Relaxed structures: InGaS2

In InGaS2, every S atom was replaced by Se or Te. Each began in the structure of InGaS2, and the atoms and the lattice relaxed within its symmetry.

InGaSe2 (P-6m2), held on the lattice of InGaS2, relaxed in PBE+D3(BJ) (GPAW):
{"group": "P-6m2", "cell": {"a": 3.733, "c": 15.828}, "sites": [["Ga", "2g", 0, 0, 0.4238], ["In", "2i", "2/3", "1/3", 0.0859], ["Se", "2g", 0, 0, 0.1759], ["Se", "2i", "2/3", "1/3", 0.3491]]}
